Relaxed structures: InAs

In InAs, one As atom in 16 was replaced by Si, P or S. All runs used one cell of 32 atoms, in which the atoms and the lattice relaxed.

Si substituting for As in InAs (F-43m), 1 in 16, spin-polarized, relaxed in r2SCAN (VASP):
{"group": "I-43m", "cell": {"a": 12.204}, "sites": [["As", "6b", 0, 0, 0.5], ["As", "24g", 0.0012, 0.2499, 0.7501], ["In", "8c", 0.1215, 0.1215, 0.8785], ["In", "24g", 0.1249, 0.1249, 0.3741], ["Si", "2a", 0, 0, 0]]}

Si substituting for As in InAs (F-43m), 1 in 16, spin-polarized, relaxed in PBEsol (VASP):
{"group": "I-43m", "cell": {"a": 12.176}, "sites": [["As", "6b", 0, 0, 0.5], ["As", "24g", 0.0012, 0.2499, 0.7501], ["In", "8c", 0.1218, 0.1218, 0.8782], ["In", "24g", 0.1248, 0.1248, 0.374], ["Si", "2a", 0, 0, 0]]}

P substituting for As in InAs (F-43m), 1 in 16, relaxed in r2SCAN (VASP):
{"group": "I-43m", "cell": {"a": 12.187}, "sites": [["As", "6b", 0, 0, 0.5], ["As", "24g", 0.0002, 0.2491, 0.7509], ["In", "8c", 0.122, 0.122, 0.878], ["In", "24g", 0.1251, 0.3745, 0.6255], ["P", "2a", 0, 0, 0]]}

P substituting for As in InAs (F-43m), 1 in 16, relaxed in PBEsol (VASP):
{"group": "I-43m", "cell": {"a": 12.162}, "sites": [["As", "6b", 0, 0, 0.5], ["As", "24g", 0.0002, 0.249, 0.751], ["In", "8c", 0.1219, 0.1219, 0.8781], ["In", "24g", 0.125, 0.3745, 0.6255], ["P", "2a", 0, 0, 0]]}

S substituting for As in InAs (F-43m), 1 in 16, relaxed in r2SCAN (VASP):
{"group": "I-43m", "cell": {"a": 12.24}, "sites": [["As", "6b", 0, 0, 0.5], ["As", "24g", 0.0015, 0.2492, 0.2492], ["In", "8c", 0.1263, 0.1263, 0.8737], ["In", "24g", 0.1241, 0.3746, 0.6254], ["S", "2a", 0, 0, 0]]}
